Relaxed structures: HfN

In HfN, every Hf atom was replaced by Sc, Ti or Zr. Each began in the structure of HfN, and the atoms and the lattice relaxed within its symmetry.

ScN (Fm-3m), relaxed in RPBE (VASP):
{"group": "Fm-3m", "cell": {"a": 4.552}, "sites": [["N", "4b", 0, 0, 0.5], ["Sc", "4a", 0, 0, 0]]}

ZrN (Fm-3m), relaxed in RPBE (VASP):
{"group": "Fm-3m", "cell": {"a": 4.62}, "sites": [["N", "4b", 0, 0, 0.5], ["Zr", "4a", 0, 0, 0]]}

TiN (Fm-3m), held on the lattice of HfN, relaxed in PBEsol (our DFT code):
{"group": "Fm-3m", "cell": {"a": 4.502}, "sites": [["N", "4b", 0, 0, 0.5], ["Ti", "4a", 0, 0, 0]]}

TiN (Fm-3m), held on the lattice of HfN, relaxed in RPBE (VASP):
{"group": "Fm-3m", "cell": {"a": 4.56}, "sites": [["N", "4b", 0, 0, 0.5], ["Ti", "4a", 0, 0, 0]]}
